Relaxed structures: AgCuPS4

Biaxial strain was applied to AgCuPS4 in the (001) plane. Positive strain is tensile. The atoms and the rest of the lattice relaxed, so that the only stress is the imposed one.

AgCuPS4 (I-4), relaxed in r2SCAN+rVV10 (our DFT code):
{"group": "I-4", "cell": {"a": 5.894, "c": 8.522}, "sites": [["Ag", "2a", 0, 0, 0], ["Cu", "2b", 0, 0, 0.5], ["P", "2d", 0, 0.5, 0.75], ["S", "8g", 0.1953, 0.2706, 0.6298]]}

AgCuPS4 (I-4), relaxed in HSE06 (our DFT code):
{"group": "I-4", "cell": {"a": 5.992, "c": 8.6}, "sites": [["Ag", "2a", 0, 0, 0], ["Cu", "2b", 0, 0, 0.5], ["P", "2d", 0, 0.5, 0.75], ["S", "8g", 0.1902, 0.2788, 0.6274]]}

AgCuPS4 (I-4), relaxed in LDA (CP2K):
{"group": "I-4", "cell": {"a": 5.673, "c": 8.758}, "sites": [["Ag", "2a", 0, 0, 0], ["Cu", "2b", 0, 0, 0.5], ["P", "2d", 0, 0.5, 0.75], ["S", "8g", 0.2049, 0.2627, 0.6342]]}

AgCuPS4 (I-4), -1.5% biaxial strain in the (001) plane, relaxed in r2SCAN+rVV10 (our DFT code):
{"group": "I-4", "cell": {"a": 5.805, "c": 8.719}, "sites": [["Ag", "2a", 0, 0, 0], ["Cu", "2b", 0, 0, 0.5], ["P", "2d", 0, 0.5, 0.75], ["S", "8g", 0.1983, 0.2673, 0.6324]]}

AgCuPS4 (I-4), -1.5% biaxial strain in the (001) plane, relaxed in HSE06 (our DFT code):
{"group": "I-4", "cell": {"a": 5.902, "c": 8.792}, "sites": [["Ag", "2a", 0, 0, 0], ["Cu", "2b", 0, 0, 0.5], ["P", "2d", 0, 0.5, 0.75], ["S", "8g", 0.193, 0.2756, 0.63]]}

AgCuPS4 (I-4), -1.5% biaxial strain in the (001) plane, relaxed in LDA (CP2K):
{"group": "I-4", "cell": {"a": 5.591, "c": 8.955}, "sites": [["Ag", "2a", 0, 0, 0], ["Cu", "2b", 0, 0, 0.5], ["P", "2d", 0, 0.5, 0.75], ["S", "8g", 0.2079, 0.2595, 0.6364]]}

AgCuPS4 (I-4), -3% biaxial strain in the (001) plane, relaxed in r2SCAN (our DFT code):
{"group": "I-4", "cell": {"a": 5.751, "c": 9.018}, "sites": [["Ag", "2a", 0, 0, 0], ["Cu", "2b", 0, 0, 0.5], ["P", "2d", 0, 0.5, 0.75], ["S", "8g", 0.1983, 0.2667, 0.6336]]}

AgCuPS4 (I-4), -3% biaxial strain in the (001) plane, relaxed in PBEsol (our DFT code):
{"group": "I-4", "cell": {"a": 5.641, "c": 9.027}, "sites": [["Ag", "2a", 0, 0, 0], ["Cu", "2b", 0, 0, 0.5], ["P", "2d", 0, 0.5, 0.75], ["S", "8g", 0.2056, 0.2615, 0.6351]]}

AgCuPS4 (I-4), -3% biaxial strain in the (001) plane, relaxed in r2SCAN+rVV10 (our DFT code):
{"group": "I-4", "cell": {"a": 5.717, "c": 8.933}, "sites": [["Ag", "2a", 0, 0, 0], ["Cu", "2b", 0, 0, 0.5], ["P", "2d", 0, 0.5, 0.75], ["S", "8g", 0.2012, 0.2639, 0.635]]}

AgCuPS4 (I-4), -3% biaxial strain in the (001) plane, relaxed in HSE06 (our DFT code):
{"group": "I-4", "cell": {"a": 5.812, "c": 8.985}, "sites": [["Ag", "2a", 0, 0, 0], ["Cu", "2b", 0, 0, 0.5], ["P", "2d", 0, 0.5, 0.75], ["S", "8g", 0.1958, 0.2724, 0.6324]]}

AgCuPS4 (I-4), -3% biaxial strain in the (001) plane, relaxed in LDA (CP2K):
{"group": "I-4", "cell": {"a": 5.506, "c": 9.173}, "sites": [["Ag", "2a", 0, 0, 0], ["Cu", "2b", 0, 0, 0.5], ["P", "2d", 0, 0.5, 0.75], ["S", "8g", 0.2112, 0.2561, 0.6386]]}

AgCuPS4 (I-4), -4.5% biaxial strain in the (001) plane, relaxed in r2SCAN (our DFT code):
{"group": "I-4", "cell": {"a": 5.663, "c": 9.251}, "sites": [["Ag", "2a", 0, 0, 0], ["Cu", "2b", 0, 0, 0.5], ["P", "2d", 0, 0.5, 0.75], ["S", "8g", 0.2013, 0.2634, 0.6362]]}

AgCuPS4 (I-4), -4.5% biaxial strain in the (001) plane, relaxed in PBEsol (our DFT code):
{"group": "I-4", "cell": {"a": 5.554, "c": 9.258}, "sites": [["Ag", "2a", 0, 0, 0], ["Cu", "2b", 0, 0, 0.5], ["P", "2d", 0, 0.5, 0.75], ["S", "8g", 0.2089, 0.2581, 0.6375]]}

AgCuPS4 (I-4), -4.5% biaxial strain in the (001) plane, relaxed in r2SCAN+rVV10 (our DFT code):
{"group": "I-4", "cell": {"a": 5.628, "c": 9.173}, "sites": [["Ag", "2a", 0, 0, 0], ["Cu", "2b", 0, 0, 0.5], ["P", "2d", 0, 0.5, 0.75], ["S", "8g", 0.2042, 0.2606, 0.6374]]}

AgCuPS4 (I-4), -4.5% biaxial strain in the (001) plane, relaxed in HSE06 (our DFT code):
{"group": "I-4", "cell": {"a": 5.722, "c": 9.198}, "sites": [["Ag", "2a", 0, 0, 0], ["Cu", "2b", 0, 0, 0.5], ["P", "2d", 0, 0.5, 0.75], ["S", "8g", 0.1986, 0.269, 0.635]]}

AgCuPS4 (I-4), -4.5% biaxial strain in the (001) plane, relaxed in LDA (CP2K):
{"group": "I-4", "cell": {"a": 5.421, "c": 9.385}, "sites": [["Ag", "2a", 0, 0, 0], ["Cu", "2b", 0, 0, 0.5], ["P", "2d", 0, 0.5, 0.75], ["S", "8g", 0.2145, 0.2529, 0.6404]]}

AgCuPS4 (I-4), -4.5% biaxial strain in the (001) plane, other dimensions held, relaxed in r2SCAN (our DFT code):
{"group": "I-4", "cell": {"a": 5.663, "c": 8.612}, "sites": [["Ag", "2a", 0, 0, 0], ["Cu", "2b", 0, 0, 0.5], ["P", "2d", 0, 0.5, 0.75], ["S", "8g", 0.2061, 0.2594, 0.6373]]}

AgCuPS4 (I-4), -4.5% biaxial strain in the (001) plane, other dimensions held, relaxed in PBEsol (our DFT code):
{"group": "I-4", "cell": {"a": 5.554, "c": 8.621}, "sites": [["Ag", "2a", 0, 0, 0], ["Cu", "2b", 0, 0, 0.5], ["P", "2d", 0, 0.5, 0.75], ["S", "8g", 0.2141, 0.2529, 0.6401]]}

AgCuPS4 (I-4), -4.5% biaxial strain in the (001) plane, other dimensions held, relaxed in r2SCAN+rVV10 (our DFT code):
{"group": "I-4", "cell": {"a": 5.628, "c": 8.522}, "sites": [["Ag", "2a", 0, 0, 0], ["Cu", "2b", 0, 0, 0.5], ["P", "2d", 0, 0.5, 0.75], ["S", "8g", 0.2092, 0.2562, 0.6391]]}

AgCuPS4 (I-4), -4.5% biaxial strain in the (001) plane, other dimensions held, relaxed in HSE06 (our DFT code):
{"group": "I-4", "cell": {"a": 5.722, "c": 8.6}, "sites": [["Ag", "2a", 0, 0, 0], ["Cu", "2b", 0, 0, 0.5], ["P", "2d", 0, 0.5, 0.75], ["S", "8g", 0.2031, 0.2653, 0.6356]]}

AgCuPS4 (I-4), -4.5% biaxial strain in the (001) plane, other dimensions held, relaxed in LDA (CP2K):
{"group": "I-4", "cell": {"a": 5.421, "c": 8.751}, "sites": [["Ag", "2a", 0, 0, 0], ["Cu", "2b", 0, 0, 0.5], ["P", "2d", 0, 0.5, 0.75], ["S", "8g", 0.2197, 0.2475, 0.6434]]}
